Relaxed structures: RbBH4

The outermost plane of H on both faces of a (001) film of RbBH4 was replaced by F or Cl. The film has 18 atoms in its cell. They relaxed, at the in-plane lattice that an earlier step gave it.

A (001) film of RbBH4, about 10 Å thick (on the ordered crystal's own axes), relaxed in PBE (VASP):
18
Lattice="4.9742 0 0 0 4.9742 0 0 0 21.3753" pbc="T T F"
H 0 1.003 6.454
H 0 3.971 6.454
B 0 0 7.169
Rb 2.487 2.487 7.21
H 1.004 0 7.888
H 3.97 0 7.888
H 2.487 1.481 9.978
H 2.487 3.493 9.978
Rb 0 0 10.688
B 2.487 2.487 10.688
H 1.481 2.487 11.398
H 3.493 2.487 11.398
H 0 1.004 13.487
H 0 3.97 13.487
B 0 0 14.206
Rb 2.487 2.487 14.166
H 1.003 0 14.921
H 3.971 0 14.921

A (001) film of RbBH4, about 10 Å thick (on the ordered crystal's own axes), with F for the outermost H, relaxed in PBE (VASP):
18
Lattice="4.9742 0 0 0 4.9742 0 0 0 21.4599" pbc="T T F"
F 0 1.162 6.45
F 0 3.813 6.45
Rb 2.487 2.487 7.061
B 0 0 7.3
H 1.03 0 7.999
H 3.944 0 7.999
H 2.487 1.482 10.016
H 2.487 3.492 10.016
Rb 0 0 10.73
B 2.487 2.487 10.73
H 1.482 2.487 11.444
H 3.492 2.487 11.444
H 0 1.03 13.461
H 0 3.944 13.461
B 0 0 14.16
Rb 2.487 2.487 14.399
F 1.162 0 15.01
F 3.813 0 15.01

A (001) film of RbBH4, about 10 Å thick (on the ordered crystal's own axes), with Cl for the outermost H, relaxed in PBE (VASP):
18
Lattice="4.9742 0 0 0 4.9742 0 0 0 21.4599" pbc="T T F"
Cl 0 1.265 5.833
Cl 0 3.709 5.833
B 0 0 7.099
Rb 2.487 2.487 7.226
H 1.011 0 7.807
H 3.963 0 7.807
H 2.487 1.481 10.019
H 2.487 3.493 10.019
Rb 0 0 10.73
B 2.487 2.487 10.73
H 1.481 2.487 11.441
H 3.493 2.487 11.441
H 0 1.011 13.653
H 0 3.963 13.653
Rb 2.487 2.487 14.234
B 0 0 14.361
Cl 1.265 0 15.627
Cl 3.709 0 15.627
